Relaxed structures from a DFT study of Hf on Si's site in SiC (F-43m)

They can include metastable forms and reference structures, such as a clean host or a free molecule. Learned potentials proposed many of the starting structures, and made any amorphous part.

A periodic cell (C36HfSi35), relaxed in r2SCAN:
72
Lattice="0 -4.3567 8.7134 8.7134 0 4.3567 -4.3567 8.7134 0" pbc="T T T"
C -1.085 3.267 1.088
C 1.212 1.204 1.207
Si 2.214 0.007 2.21
Si 0.013 2.212 2.205
Si -2.177 4.356 2.182
Si 2.181 4.361 2.183
Si 0.002 6.532 2.179
C 1.094 -1.089 3.268
C -1.084 1.097 3.255
C 3.296 1.093 3.295
C 1.095 3.292 3.288
C -1.088 5.445 3.268
C 3.261 5.453 3.272
C 1.089 7.624 3.272
Si 0.004 0.015 4.341
Si 6.506 2.214 4.349
Si 4.371 0.002 4.371
Si -2.174 2.177 4.351
Si 2.186 2.187 4.361
Si 0.001 4.357 4.359
Si 4.345 4.373 4.36
Si -2.175 6.534 4.358
Si 2.148 6.509 4.369
C 3.27 -1.09 5.447
C 1.096 1.089 5.44
C -1.074 3.256 5.421
C -3.27 5.442 5.443
C 5.454 1.093 5.453
C 3.27 3.274 5.452
C 1.066 5.429 5.457
C 5.447 5.445 5.451
C 3.16 7.51 5.561
Si 4.35 -2.181 6.538
Si -0.006 -2.146 6.499
Si 2.183 0.002 6.532
Si 0.005 2.172 6.528
Si 4.356 2.182 6.538
Si -2.157 4.345 6.503
Si 2.174 4.353 6.542
Si 6.512 -0.006 6.564
Si 4.353 6.506 6.569
C -3.156 3.151 7.516
C 1.097 -1.097 7.619
C 5.419 -1.095 7.636
C -1.064 1.063 7.62
C 3.266 1.091 7.623
C 1.084 3.261 7.624
C 5.447 3.265 7.626
C -1.102 5.44 7.617
C 3.265 5.42 7.652
Hf -0.001 -4.35 8.712
Si 2.211 -2.151 8.719
Si 6.526 -2.179 8.711
Si 0.013 -0.012 8.711
Si 4.354 0.001 8.711
Si -2.148 2.145 8.709
Si 2.175 2.176 8.714
Si 4.356 4.343 8.725
Si -0.015 4.353 8.7
C 5.414 -3.267 9.779
C 3.284 -1.063 9.805
C 7.623 -1.064 9.77
C 1.09 1.085 9.803
C 5.45 1.075 9.775
C -1.09 3.263 9.802
C 3.266 3.258 9.811
Si 4.356 -2.168 10.893
Si 6.536 0.005 10.883
Si 4.363 2.146 10.868
Si 2.144 4.362 10.861
C 7.505 -3.148 11.859
C 5.423 -1.058 11.981

A periodic cell (C72HfSi71), relaxed in r2SCAN:
144
Lattice="-8.7134 -6.535 6.535 -8.7134 -6.535 -6.535 8.7134 -6.535 6.535" pbc="T T T"
Si -6.504 -6.521 -4.324
C -7.626 -7.622 -3.268
C -5.42 -5.439 -3.241
Si -13.072 -10.891 -2.178
Si -8.716 -10.904 -2.164
Si -10.895 -8.718 -2.169
Si -6.537 -8.712 -2.177
Si -8.714 -6.535 -2.176
Si -4.346 -6.532 -2.167
C -11.984 -9.805 -1.085
C -7.623 -9.805 -1.087
C -3.293 -9.774 -1.096
C -9.799 -7.627 -1.087
C -5.453 -7.615 -1.09
C -3.261 -5.445 -1.082
Si -10.895 -10.893 0.002
Si -6.532 -10.893 -0.001
Si -2.21 -10.858 -0.013
Si -8.714 -8.718 0.001
Si -4.367 -8.7 -0.004
Si 0 -8.71 -0.001
Si -6.543 -6.535 -0.001
Si -2.171 -6.534 -0.002
Si -4.368 -4.368 0.002
Si 0.001 -4.359 -0.001
Si -2.211 -2.212 0.011
Hf 0.001 -0.001 0
C -11.984 -11.981 1.09
C -7.622 -11.988 1.081
C -3.265 -11.981 1.087
C -9.804 -9.807 1.089
C -5.442 -9.803 1.084
C -1.089 -9.8 1.087
C -7.627 -7.627 1.088
C -3.261 -7.622 1.08
C 1.085 -7.622 1.092
C -5.454 -5.453 1.088
C -1.088 -5.445 1.092
C -3.294 -3.295 1.095
C 1.087 -3.267 1.089
C 1.206 -11.862 1.206
C -1.208 -1.207 1.207
Si -10.893 -13.069 2.176
Si -6.532 -13.071 2.176
Si -2.212 -13.082 2.212
Si -13.063 -10.886 2.183
Si -8.711 -10.906 2.165
Si -4.355 -10.892 2.177
Si 0.011 -10.857 2.211
Si -10.891 -8.713 2.176
Si -6.533 -8.719 2.17
Si -2.179 -8.71 2.177
Si 2.181 -8.704 2.183
Si -8.714 -6.535 2.175
Si -4.347 -6.537 2.165
Si -0.001 -6.534 2.183
Si -2.182 -4.364 2.185
Si 2.176 -4.358 2.179
Si -0.013 -2.211 2.212
C -7.621 -9.831 3.24
C -5.42 -7.629 3.239
C -11.985 -14.155 3.264
C -7.623 -14.158 3.262
C -3.293 -14.165 3.296
C -9.803 -11.983 3.264
C -5.441 -11.985 3.265
C -1.088 -11.981 3.268
C -11.976 -9.8 3.271
C -3.262 -9.805 3.264
C 1.091 -9.774 3.294
C -9.802 -7.623 3.267
C -1.092 -7.621 3.271
C 3.27 -7.619 3.27
C -3.272 -5.449 3.269
C 1.088 -5.446 3.272
C -1.092 -3.294 3.295
C 3.262 -3.264 3.264
Si -10.894 -15.24 4.35
Si -8.702 -8.747 4.322
Si -6.503 -6.547 4.322
Si -6.536 -15.246 4.356
Si -8.712 -13.07 4.351
Si -4.367 -13.073 4.37
Si -10.89 -10.894 4.356
Si -6.532 -10.9 4.35
Si -2.178 -10.892 4.359
Si 2.181 -10.884 4.364
Si -4.351 -8.719 4.35
Si 0 -8.698 4.369
Si 4.358 -8.711 4.356
Si -2.182 -6.535 4.359
Si 2.18 -6.532 4.358
Si 4.35 -4.351 4.351
C -7.507 -7.743 5.327
C -7.627 -16.336 5.445
C -9.8 -14.157 5.442
C -7.626 -11.983 5.443
C -3.26 -11.989 5.447
C 1.087 -11.977 5.446
C -9.801 -9.803 5.447
C -5.42 -9.831 5.44
C -1.091 -9.798 5.446
C 3.271 -9.799 5.449
C -3.272 -7.625 5.444
C 5.448 -7.622 5.446
C -5.449 -5.447 5.447
C 3.271 -5.445 5.445
C -5.453 -14.159 5.453
C 1.09 -7.616 5.452
C -1.092 -5.453 5.453
Si -6.504 -17.391 6.547
Si -4.346 -15.236 6.537
Si -6.541 -13.071 6.535
Si -2.172 -13.07 6.535
Si -4.347 -10.905 6.533
Si -0.001 -10.887 6.533
Si -6.504 -8.747 6.522
Si -2.182 -8.711 6.533
Si 2.18 -8.71 6.535
Si -4.358 -6.534 6.535
Si 0 -6.535 6.535
Si 4.358 -6.534 6.535
C -5.421 -16.309 7.63
C -3.261 -14.151 7.624
C -5.454 -11.981 7.617
C -1.086 -11.977 7.622
C -3.272 -9.799 7.619
C 1.089 -9.799 7.621
C -5.45 -7.622 7.622
C -1.092 -7.618 7.616
C 3.271 -7.624 7.624
Si -4.367 -13.067 8.701
Si -2.183 -10.885 8.704
Si 2.176 -10.891 8.71
Si -4.36 -8.712 8.712
Si -0.001 -8.7 8.699
Si 4.35 -8.718 8.719
C -3.293 -11.974 9.775
C 1.087 -11.981 9.801
C -1.092 -9.775 9.774
C 3.262 -9.806 9.804
Si -2.21 -13.056 10.858
Si -0.013 -10.858 10.858
C -1.206 -11.863 11.864

A periodic cell (C36HfSi35), relaxed in HSE06:
72
Lattice="0 -4.3567 8.7134 8.7134 0 4.3567 -4.3567 8.7134 0" pbc="T T T"
C -1.083 3.267 1.089
C 1.216 1.209 1.211
Si 2.22 0.014 2.214
Si 0.02 2.217 2.21
Si -2.177 4.357 2.18
Si 2.184 4.367 2.185
Si 0.001 6.533 2.179
C 1.094 -1.088 3.263
C -1.082 1.094 3.251
C 3.3 1.098 3.297
C 1.103 3.294 3.292
C -1.089 5.445 3.268
C 3.264 5.458 3.276
C 1.091 7.624 3.271
Si 0.005 0.012 4.34
Si -2.173 2.175 4.345
Si 6.503 2.22 4.345
Si 4.371 0.003 4.37
Si 2.189 2.186 4.366
Si 0 4.354 4.357
Si 4.347 4.373 4.363
Si -2.176 6.536 4.356
Si 2.142 6.506 4.376
C 3.27 -1.091 5.445
C 1.096 1.087 5.439
C -1.071 3.251 5.418
C -3.267 5.442 5.445
C 5.455 1.094 5.452
C 3.269 3.276 5.455
C 1.062 5.423 5.459
C 5.447 5.45 5.451
C 3.154 7.506 5.567
Si -0.011 -2.145 6.495
Si 2.182 -0.001 6.53
Si 0.006 2.167 6.528
Si 4.358 2.184 6.539
Si -2.152 4.338 6.499
Si 2.171 4.35 6.547
Si -0.01 6.529 6.538
Si 6.505 -0.01 6.567
Si 4.346 6.501 6.574
C -3.151 3.145 7.51
C 1.098 -1.101 7.619
C 5.414 -1.098 7.637
C -1.061 1.058 7.618
C 3.264 1.092 7.619
C 1.079 3.259 7.626
C 5.447 3.269 7.627
C -1.105 5.439 7.618
C 3.261 5.416 7.655
Hf -0.001 -4.349 8.713
Si 6.524 -2.18 8.711
Si 2.215 -2.147 8.725
Si 0.016 -0.014 8.711
Si 4.355 0.005 8.709
Si -2.144 2.14 8.703
Si 2.174 2.174 8.713
Si 4.354 4.343 8.728
Si -0.017 4.353 8.702
C 5.41 -3.265 9.778
C 3.286 -1.056 9.807
C 7.623 -1.065 9.766
C 1.089 1.086 9.804
C 5.453 1.074 9.772
C -1.093 3.262 9.802
C 3.261 3.259 9.812
Si 4.356 -2.164 10.893
Si 6.538 0.003 10.879
Si 4.367 2.145 10.861
Si 2.14 4.37 10.859
C 7.501 -3.144 11.858
C 5.422 -1.052 11.979

A periodic cell (C36HfSi35), relaxed in DD-RSH-CAM:
72
Lattice="0 -4.3567 8.7134 8.7134 0 4.3567 -4.3567 8.7134 0" pbc="T T T"
C -1.083 3.266 1.089
C 1.219 1.212 1.215
Si 2.221 0.014 2.215
Si 0.021 2.218 2.211
Si -2.176 4.357 2.18
Si 2.184 4.368 2.186
Si 0.001 6.533 2.179
C 1.094 -1.088 3.262
C -1.082 1.094 3.25
C 3.301 1.098 3.298
C 1.104 3.296 3.293
C -1.089 5.446 3.268
C 3.264 5.459 3.277
C 1.091 7.624 3.272
Si 0.005 0.013 4.339
Si -2.173 2.175 4.344
Si 6.501 2.221 4.345
Si 4.371 0.003 4.371
Si 2.19 2.186 4.367
Si 0 4.354 4.357
Si 4.346 4.374 4.363
Si -2.177 6.536 4.356
Si 2.141 6.505 4.377
C 3.27 -1.092 5.445
C 1.097 1.087 5.438
C -1.07 3.25 5.417
C -3.268 5.441 5.445
C 5.455 1.094 5.452
C 3.27 3.276 5.455
C 1.061 5.422 5.459
C 5.447 5.45 5.451
C 3.151 7.503 5.57
Si -0.012 -2.144 6.494
Si 2.182 -0.001 6.53
Si 0.007 2.167 6.528
Si 4.359 2.184 6.539
Si -2.151 4.337 6.498
Si 2.17 4.35 6.547
Si -0.01 6.529 6.538
Si 6.504 -0.01 6.568
Si 4.346 6.5 6.576
C -3.148 3.141 7.507
C 1.098 -1.102 7.619
C 5.413 -1.099 7.637
C -1.06 1.056 7.618
C 3.264 1.092 7.619
C 1.079 3.259 7.626
C 5.447 3.269 7.627
C -1.106 5.438 7.618
C 3.261 5.415 7.656
Hf -0.001 -4.348 8.713
Si 6.523 -2.18 8.711
Si 2.217 -2.146 8.725
Si 0.016 -0.015 8.711
Si 4.355 0.005 8.709
Si -2.142 2.139 8.702
Si 2.174 2.174 8.713
Si 4.354 4.342 8.729
Si -0.017 4.353 8.702
C 5.408 -3.265 9.777
C 3.287 -1.055 9.807
C 7.623 -1.064 9.765
C 1.089 1.086 9.804
C 5.453 1.074 9.771
C -1.093 3.262 9.802
C 3.261 3.258 9.813
Si 4.356 -2.163 10.893
Si 6.538 0.003 10.879
Si 4.367 2.143 10.86
Si 2.139 4.37 10.858
C 7.498 -3.141 11.855
C 5.421 -1.051 11.979
